Relaxed structures: Ru2CoNiAl4

In Ru2CoNiAl4, every Co atom was replaced by Cu, Rh or Pt. Each began in the structure of Ru2CoNiAl4, and the atoms and the lattice relaxed within its symmetry.

Ru2CoNiAl4 (P4mm), relaxed in LDA (VASP):
{"group": "P4mm", "cell": {"a": 2.917, "c": 11.416}, "sites": [["Al", "1b", 0.5, 0.5, 0.1251], ["Al", "1b", 0.5, 0.5, 0.382], ["Al", "1b", 0.5, 0.5, 0.6268], ["Al", "1b", 0.5, 0.5, 0.8665], ["Co", "1a", 0, 0, 0.7416], ["Ni", "1a", 0, 0, 0.5071], ["Ru", "1a", 0, 0, 0.2581], ["Ru", "1a", 0, 0, 0.9928]]}

Ru2CoNiAl4 (P4mm), relaxed in r2SCAN+rVV10 (our DFT code):
{"group": "P4mm", "cell": {"a": 2.935, "c": 11.497}, "sites": [["Al", "1b", 0.5, 0.5, 0.1252], ["Al", "1b", 0.5, 0.5, 0.3808], ["Al", "1b", 0.5, 0.5, 0.6265], ["Al", "1b", 0.5, 0.5, 0.8678], ["Co", "1a", 0, 0, 0.7419], ["Ni", "1a", 0, 0, 0.5068], ["Ru", "1a", 0, 0, 0.2579], ["Ru", "1a", 0, 0, 0.9932]]}

Ru2CoNiAl4 (P4mm), relaxed in mBEEF (VASP):
{"group": "P4mm", "cell": {"a": 2.931, "c": 11.464}, "sites": [["Al", "1b", 0.5, 0.5, 0.1253], ["Al", "1b", 0.5, 0.5, 0.3798], ["Al", "1b", 0.5, 0.5, 0.6261], ["Al", "1b", 0.5, 0.5, 0.8692], ["Co", "1a", 0, 0, 0.7418], ["Ni", "1a", 0, 0, 0.5067], ["Ru", "1a", 0, 0, 0.2578], ["Ru", "1a", 0, 0, 0.9934]]}

Ru2CoNiAl4 (P4mm), relaxed in HSE06 (our DFT code):
{"group": "P4mm", "cell": {"a": 2.942, "c": 11.452}, "sites": [["Al", "1b", 0.5, 0.5, 0.125], ["Al", "1b", 0.5, 0.5, 0.3772], ["Al", "1b", 0.5, 0.5, 0.6269], ["Al", "1b", 0.5, 0.5, 0.8712], ["Co", "1a", 0, 0, 0.7419], ["Ni", "1a", 0, 0, 0.5067], ["Ru", "1a", 0, 0, 0.2574], ["Ru", "1a", 0, 0, 0.9936]]}

Ru2CoNiAl4 (P4mm), relaxed in HISS+SOC (our DFT code):
{"group": "P4mm", "cell": {"a": 2.93, "c": 11.403}, "sites": [["Al", "1b", 0.5, 0.5, 0.1249], ["Al", "1b", 0.5, 0.5, 0.3767], ["Al", "1b", 0.5, 0.5, 0.6273], ["Al", "1b", 0.5, 0.5, 0.8715], ["Co", "1a", 0, 0, 0.7419], ["Ni", "1a", 0, 0, 0.5068], ["Ru", "1a", 0, 0, 0.2573], ["Ru", "1a", 0, 0, 0.9936]]}

Ru2CuNiAl4 (P4mm), relaxed in r2SCAN (our DFT code):
{"group": "P4mm", "cell": {"a": 3.008, "c": 11.362}, "sites": [["Al", "1b", 0.5, 0.5, 0.1258], ["Al", "1b", 0.5, 0.5, 0.3768], ["Al", "1b", 0.5, 0.5, 0.619], ["Al", "1b", 0.5, 0.5, 0.8771], ["Cu", "1a", 0, 0, 0.7433], ["Ni", "1a", 0, 0, 0.508], ["Ru", "1a", 0, 0, 0.2574], ["Ru", "1a", 0, 0, 0.9925]]}

Ru2CuNiAl4 (P4mm), relaxed in PBEsol (our DFT code):
{"group": "P4mm", "cell": {"a": 2.989, "c": 11.456}, "sites": [["Al", "1b", 0.5, 0.5, 0.126], ["Al", "1b", 0.5, 0.5, 0.3772], ["Al", "1b", 0.5, 0.5, 0.619], ["Al", "1b", 0.5, 0.5, 0.8767], ["Cu", "1a", 0, 0, 0.7445], ["Ni", "1a", 0, 0, 0.506], ["Ru", "1a", 0, 0, 0.2566], ["Ru", "1a", 0, 0, 0.9939]]}

Ru2CuNiAl4 (P4mm), relaxed in LDA (VASP):
{"group": "P4mm", "cell": {"a": 2.968, "c": 11.366}, "sites": [["Al", "1b", 0.5, 0.5, 0.126], ["Al", "1b", 0.5, 0.5, 0.378], ["Al", "1b", 0.5, 0.5, 0.6191], ["Al", "1b", 0.5, 0.5, 0.8758], ["Cu", "1a", 0, 0, 0.7441], ["Ni", "1a", 0, 0, 0.5065], ["Ru", "1a", 0, 0, 0.2569], ["Ru", "1a", 0, 0, 0.9935]]}

Ru2CuNiAl4 (P4mm), relaxed in r2SCAN+rVV10 (our DFT code):
{"group": "P4mm", "cell": {"a": 3.001, "c": 11.34}, "sites": [["Al", "1b", 0.5, 0.5, 0.1258], ["Al", "1b", 0.5, 0.5, 0.3771], ["Al", "1b", 0.5, 0.5, 0.6192], ["Al", "1b", 0.5, 0.5, 0.8768], ["Cu", "1a", 0, 0, 0.7434], ["Ni", "1a", 0, 0, 0.5079], ["Ru", "1a", 0, 0, 0.2574], ["Ru", "1a", 0, 0, 0.9925]]}

Ru2CuNiAl4 (P4mm), relaxed in mBEEF (VASP):
{"group": "P4mm", "cell": {"a": 2.998, "c": 11.302}, "sites": [["Al", "1b", 0.5, 0.5, 0.1263], ["Al", "1b", 0.5, 0.5, 0.3767], ["Al", "1b", 0.5, 0.5, 0.6187], ["Al", "1b", 0.5, 0.5, 0.8776], ["Cu", "1a", 0, 0, 0.7417], ["Ni", "1a", 0, 0, 0.5084], ["Ru", "1a", 0, 0, 0.2579], ["Ru", "1a", 0, 0, 0.9925]]}

Ru2CuNiAl4 (P4mm), relaxed in HSE06 (our DFT code):
{"group": "P4mm", "cell": {"a": 3.016, "c": 11.323}, "sites": [["Al", "1b", 0.5, 0.5, 0.1267], ["Al", "1b", 0.5, 0.5, 0.3736], ["Al", "1b", 0.5, 0.5, 0.6166], ["Al", "1b", 0.5, 0.5, 0.8811], ["Cu", "1a", 0, 0, 0.7433], ["Ni", "1a", 0, 0, 0.5084], ["Ru", "1a", 0, 0, 0.2578], ["Ru", "1a", 0, 0, 0.9926]]}

Ru2CuNiAl4 (P4mm), relaxed in HISS+SOC (our DFT code):
{"group": "P4mm", "cell": {"a": 3.004, "c": 11.299}, "sites": [["Al", "1b", 0.5, 0.5, 0.1268], ["Al", "1b", 0.5, 0.5, 0.3733], ["Al", "1b", 0.5, 0.5, 0.616], ["Al", "1b", 0.5, 0.5, 0.8817], ["Cu", "1a", 0, 0, 0.7433], ["Ni", "1a", 0, 0, 0.5084], ["Ru", "1a", 0, 0, 0.2577], ["Ru", "1a", 0, 0, 0.9929]]}

Ru2RhNiAl4 (P4mm), relaxed in PBEsol (our DFT code):
{"group": "P4mm", "cell": {"a": 2.971, "c": 11.634}, "sites": [["Al", "1b", 0.5, 0.5, 0.1277], ["Al", "1b", 0.5, 0.5, 0.3773], ["Al", "1b", 0.5, 0.5, 0.6184], ["Al", "1b", 0.5, 0.5, 0.877], ["Ni", "1a", 0, 0, 0.5009], ["Rh", "1a", 0, 0, 0.7419], ["Ru", "1a", 0, 0, 0.2577], ["Ru", "1a", 0, 0, 0.999]]}

Ru2RhNiAl4 (P4mm), relaxed in LDA (VASP):
{"group": "P4mm", "cell": {"a": 2.952, "c": 11.556}, "sites": [["Al", "1b", 0.5, 0.5, 0.1279], ["Al", "1b", 0.5, 0.5, 0.378], ["Al", "1b", 0.5, 0.5, 0.6179], ["Al", "1b", 0.5, 0.5, 0.8766], ["Ni", "1a", 0, 0, 0.501], ["Rh", "1a", 0, 0, 0.7416], ["Ru", "1a", 0, 0, 0.258], ["Ru", "1a", 0, 0, 0.999]]}

Ru2RhNiAl4 (P4mm), relaxed in r2SCAN+rVV10 (our DFT code):
{"group": "P4mm", "cell": {"a": 2.97, "c": 11.628}, "sites": [["Al", "1b", 0.5, 0.5, 0.1278], ["Al", "1b", 0.5, 0.5, 0.377], ["Al", "1b", 0.5, 0.5, 0.6183], ["Al", "1b", 0.5, 0.5, 0.8773], ["Ni", "1a", 0, 0, 0.5009], ["Rh", "1a", 0, 0, 0.7418], ["Ru", "1a", 0, 0, 0.2578], ["Ru", "1a", 0, 0, 0.999]]}

Ru2RhNiAl4 (P4mm), relaxed in mBEEF (VASP):
{"group": "P4mm", "cell": {"a": 2.964, "c": 11.598}, "sites": [["Al", "1b", 0.5, 0.5, 0.1279], ["Al", "1b", 0.5, 0.5, 0.3763], ["Al", "1b", 0.5, 0.5, 0.6187], ["Al", "1b", 0.5, 0.5, 0.8777], ["Ni", "1a", 0, 0, 0.5006], ["Rh", "1a", 0, 0, 0.7419], ["Ru", "1a", 0, 0, 0.2577], ["Ru", "1a", 0, 0, 0.9992]]}

Ru2RhNiAl4 (P4mm), relaxed in HSE06 (our DFT code):
{"group": "P4mm", "cell": {"a": 2.976, "c": 11.584}, "sites": [["Al", "1b", 0.5, 0.5, 0.1274], ["Al", "1b", 0.5, 0.5, 0.3744], ["Al", "1b", 0.5, 0.5, 0.6191], ["Al", "1b", 0.5, 0.5, 0.8796], ["Ni", "1a", 0, 0, 0.5009], ["Rh", "1a", 0, 0, 0.7418], ["Ru", "1a", 0, 0, 0.2574], ["Ru", "1a", 0, 0, 0.9993]]}

Ru2RhNiAl4 (P4mm), relaxed in HISS+SOC (our DFT code):
{"group": "P4mm", "cell": {"a": 2.964, "c": 11.551}, "sites": [["Al", "1b", 0.5, 0.5, 0.1274], ["Al", "1b", 0.5, 0.5, 0.374], ["Al", "1b", 0.5, 0.5, 0.6191], ["Al", "1b", 0.5, 0.5, 0.8801], ["Ni", "1a", 0, 0, 0.501], ["Rh", "1a", 0, 0, 0.7419], ["Ru", "1a", 0, 0, 0.2573], ["Ru", "1a", 0, 0, 0.9993]]}

Ru2PtNiAl4 (P4mm), relaxed in PBEsol (our DFT code):
{"group": "P4mm", "cell": {"a": 3.011, "c": 11.557}, "sites": [["Al", "1b", 0.5, 0.5, 0.1288], ["Al", "1b", 0.5, 0.5, 0.3751], ["Al", "1b", 0.5, 0.5, 0.6127], ["Al", "1b", 0.5, 0.5, 0.8835], ["Ni", "1a", 0, 0, 0.5015], ["Pt", "1a", 0, 0, 0.7417], ["Ru", "1a", 0, 0, 0.2578], ["Ru", "1a", 0, 0, 0.9989]]}

Ru2PtNiAl4 (P4mm), relaxed in LDA (VASP):
{"group": "P4mm", "cell": {"a": 2.992, "c": 11.486}, "sites": [["Al", "1b", 0.5, 0.5, 0.129], ["Al", "1b", 0.5, 0.5, 0.3755], ["Al", "1b", 0.5, 0.5, 0.612], ["Al", "1b", 0.5, 0.5, 0.8835], ["Ni", "1a", 0, 0, 0.5014], ["Pt", "1a", 0, 0, 0.7415], ["Ru", "1a", 0, 0, 0.258], ["Ru", "1a", 0, 0, 0.9991]]}

Ru2PtNiAl4 (P4mm), relaxed in r2SCAN+rVV10 (our DFT code):
{"group": "P4mm", "cell": {"a": 3.01, "c": 11.55}, "sites": [["Al", "1b", 0.5, 0.5, 0.1288], ["Al", "1b", 0.5, 0.5, 0.3749], ["Al", "1b", 0.5, 0.5, 0.6127], ["Al", "1b", 0.5, 0.5, 0.8839], ["Ni", "1a", 0, 0, 0.5015], ["Pt", "1a", 0, 0, 0.7416], ["Ru", "1a", 0, 0, 0.2579], ["Ru", "1a", 0, 0, 0.9988]]}

Ru2PtNiAl4 (P4mm), relaxed in mBEEF (VASP):
{"group": "P4mm", "cell": {"a": 3.001, "c": 11.496}, "sites": [["Al", "1b", 0.5, 0.5, 0.1283], ["Al", "1b", 0.5, 0.5, 0.3747], ["Al", "1b", 0.5, 0.5, 0.6143], ["Al", "1b", 0.5, 0.5, 0.8825], ["Ni", "1a", 0, 0, 0.5022], ["Pt", "1a", 0, 0, 0.7419], ["Ru", "1a", 0, 0, 0.2578], ["Ru", "1a", 0, 0, 0.9982]]}

Ru2PtNiAl4 (P4mm), relaxed in HSE06 (our DFT code):
{"group": "P4mm", "cell": {"a": 3.016, "c": 11.524}, "sites": [["Al", "1b", 0.5, 0.5, 0.1289], ["Al", "1b", 0.5, 0.5, 0.3719], ["Al", "1b", 0.5, 0.5, 0.6127], ["Al", "1b", 0.5, 0.5, 0.8864], ["Ni", "1a", 0, 0, 0.502], ["Pt", "1a", 0, 0, 0.7415], ["Ru", "1a", 0, 0, 0.2582], ["Ru", "1a", 0, 0, 0.9983]]}

Ru2PtNiAl4 (P4mm), relaxed in HISS+SOC (our DFT code):
{"group": "P4mm", "cell": {"a": 3.004, "c": 11.491}, "sites": [["Al", "1b", 0.5, 0.5, 0.129], ["Al", "1b", 0.5, 0.5, 0.3717], ["Al", "1b", 0.5, 0.5, 0.6127], ["Al", "1b", 0.5, 0.5, 0.8865], ["Ni", "1a", 0, 0, 0.5022], ["Pt", "1a", 0, 0, 0.7416], ["Ru", "1a", 0, 0, 0.258], ["Ru", "1a", 0, 0, 0.9983]]}

Ru2PtNiAl4 (P4mm), held on the lattice of Ru2CoNiAl4, relaxed in r2SCAN (our DFT code):
{"group": "P4mm", "cell": {"a": 2.942, "c": 11.518}, "sites": [["Al", "1b", 0.5, 0.5, 0.129], ["Al", "1b", 0.5, 0.5, 0.3763], ["Al", "1b", 0.5, 0.5, 0.6112], ["Al", "1b", 0.5, 0.5, 0.8834], ["Ni", "1a", 0, 0, 0.5009], ["Pt", "1a", 0, 0, 0.742], ["Ru", "1a", 0, 0, 0.2578], ["Ru", "1a", 0, 0, 0.9994]]}

Ru2PtNiAl4 (P4mm), held on the lattice of Ru2CoNiAl4, relaxed in PBEsol (our DFT code):
{"group": "P4mm", "cell": {"a": 2.938, "c": 11.498}, "sites": [["Al", "1b", 0.5, 0.5, 0.129], ["Al", "1b", 0.5, 0.5, 0.3766], ["Al", "1b", 0.5, 0.5, 0.6112], ["Al", "1b", 0.5, 0.5, 0.8829], ["Ni", "1a", 0, 0, 0.5009], ["Pt", "1a", 0, 0, 0.7421], ["Ru", "1a", 0, 0, 0.2577], ["Ru", "1a", 0, 0, 0.9995]]}

Ru2PtNiAl4 (P4mm), held on the lattice of Ru2CoNiAl4, relaxed in LDA (VASP):
{"group": "P4mm", "cell": {"a": 2.917, "c": 11.417}, "sites": [["Al", "1b", 0.5, 0.5, 0.1293], ["Al", "1b", 0.5, 0.5, 0.3771], ["Al", "1b", 0.5, 0.5, 0.6104], ["Al", "1b", 0.5, 0.5, 0.8829], ["Ni", "1a", 0, 0, 0.5008], ["Pt", "1a", 0, 0, 0.7418], ["Ru", "1a", 0, 0, 0.2579], ["Ru", "1a", 0, 0, 0.9997]]}

Ru2PtNiAl4 (P4mm), held on the lattice of Ru2CoNiAl4, relaxed in r2SCAN+rVV10 (our DFT code):
{"group": "P4mm", "cell": {"a": 2.935, "c": 11.498}, "sites": [["Al", "1b", 0.5, 0.5, 0.129], ["Al", "1b", 0.5, 0.5, 0.3765], ["Al", "1b", 0.5, 0.5, 0.6111], ["Al", "1b", 0.5, 0.5, 0.8832], ["Ni", "1a", 0, 0, 0.501], ["Pt", "1a", 0, 0, 0.742], ["Ru", "1a", 0, 0, 0.2578], ["Ru", "1a", 0, 0, 0.9994]]}

Ru2PtNiAl4 (P4mm), held on the lattice of Ru2CoNiAl4, relaxed in mBEEF (VASP):
{"group": "P4mm", "cell": {"a": 2.931, "c": 11.464}, "sites": [["Al", "1b", 0.5, 0.5, 0.1287], ["Al", "1b", 0.5, 0.5, 0.3763], ["Al", "1b", 0.5, 0.5, 0.6127], ["Al", "1b", 0.5, 0.5, 0.8822], ["Ni", "1a", 0, 0, 0.5014], ["Pt", "1a", 0, 0, 0.7422], ["Ru", "1a", 0, 0, 0.2577], ["Ru", "1a", 0, 0, 0.9989]]}

Ru2PtNiAl4 (P4mm), held on the lattice of Ru2CoNiAl4, relaxed in HSE06 (our DFT code):
{"group": "P4mm", "cell": {"a": 2.942, "c": 11.447}, "sites": [["Al", "1b", 0.5, 0.5, 0.1292], ["Al", "1b", 0.5, 0.5, 0.3739], ["Al", "1b", 0.5, 0.5, 0.6113], ["Al", "1b", 0.5, 0.5, 0.8854], ["Ni", "1a", 0, 0, 0.5013], ["Pt", "1a", 0, 0, 0.7419], ["Ru", "1a", 0, 0, 0.258], ["Ru", "1a", 0, 0, 0.9991]]}

Ru2PtNiAl4 (P4mm), held on the lattice of Ru2CoNiAl4, relaxed in HISS+SOC (our DFT code):
{"group": "P4mm", "cell": {"a": 2.93, "c": 11.403}, "sites": [["Al", "1b", 0.5, 0.5, 0.1292], ["Al", "1b", 0.5, 0.5, 0.3736], ["Al", "1b", 0.5, 0.5, 0.6112], ["Al", "1b", 0.5, 0.5, 0.8856], ["Ni", "1a", 0, 0, 0.5015], ["Pt", "1a", 0, 0, 0.742], ["Ru", "1a", 0, 0, 0.2578], ["Ru", "1a", 0, 0, 0.9991]]}
